Crystal record: RuCu2 (Cmcm)

The starting structure is that of Cu (P6_3/mmc), with 1/3 of the Cu replaced by Ru in one ordered arrangement.

How was it computed?
Our DFT code relaxed the cell in r2SCAN, with our DFT code's soft PAW datasets, plane waves to 500 eV, Gaussian smearing of 0.1 eV. A copy was also relaxed with PBEsol (our DFT code).

Computing times, on virtual CPUs of a shared AMD EPYC server
Method | k-points | One run
r2SCAN (our DFT code) | 10×10×9 | 66 s on 1 CPU
PBEsol (our DFT code) | 10×10×9 | 42 s on 1 CPU
r2SCAN+SOC (our DFT code) | 10×10×9 | 3 min on 2 CPUs
r2SCAN-L (VASP) | 10×10×9 | not given
HSE06 (our DFT code) | 8×8×7 | 35 s on 6 CPUs
PBEsol+DMFT (w2dynamics) | 10×12×12 | not given
One run is the wall time to compute the 6-atom cell from scratch, at fixed geometry with those k-points, plus any analysis of its bands, orbitals and charges, which differs between methods. DMFT's k-points and times are for primitive cells, which can have fewer atoms, and one run covers its bands and all the iterations of its loop.

The plasma energy is the unscreened one, from the bands' slopes on the Fermi surface, which was sampled on a fine grid of its own, and not on the k-mesh. It is not the plasmon's energy, which is shifted by transitions between bands. Among metals that have been measured, Drude fits to optical data mostly come within 10% of such values for simple and noble metals. They are up to about 40% lower for transition metals and their compounds, and lower still for strongly correlated ones. The mean over directions is a root mean square. The resistivity is only the part that phonons cause in a perfect, ordered crystal, by the Boltzmann equation with harmonic phonons and no thermal expansion. In tests, half of 74 compounds measured 1.1 to 2 times r2SCAN's value, or 1.2 to 2.1 times PBEsol's, in part from their defects. A quarter measured more, carbides often several times as much, and a few about a third less than was computed. The mean over directions is the inverse of the mean conductivity, and is near a polycrystal's value.

Where are the atoms?
The crystal is orthorhombic (Cmcm). Its primitive cell in POSCAR format:
RuCu2
1.0
3.9857 -2.2159 0
3.9857 2.2159 0
0 0 4.2148
Cu Ru
4 2
Direct
0.9788 0.6825 0.75
0.3175 0.0212 0.75
0.6825 0.9788 0.25
0.0212 0.3175 0.25
0.3557 0.6443 0.25
0.6443 0.3557 0.75

What does the calculation predict?
Property | Method and value
Formation energy (eV/atom) | r2SCAN gives 0.273, PBEsol gives 0.284
Volume per atom (Å³) | r2SCAN gives 12.41, PBEsol gives 12.23
Resistivity from phonons at 300 K (mean over directions), in μΩ cm | r2SCAN gives 24.5, PBEsol gives 22.6
Drude plasma energy (mean over directions), in eV | r2SCAN gives 3.95, PBEsol gives 3.95

It has no band gap in r2SCAN, and the states at the Fermi level are mainly Ru d and Cu d. It has none in HSE06 either. Dynamical mean-field theory (PBEsol+DMFT in w2dynamics; U = 4.7 eV and J = 0.62 eV on Ru d) describes the paramagnet at 600 K. Such results depend on U and J. The paramagnet is a Fermi liquid. It has a mass enhancement of 1.3 and no large unscreened d moment.

What is known of its stability?
At 0 K, r2SCAN finds no imaginary vibration in a supercell of 288 atoms. In r2SCAN it is unstable against its elements.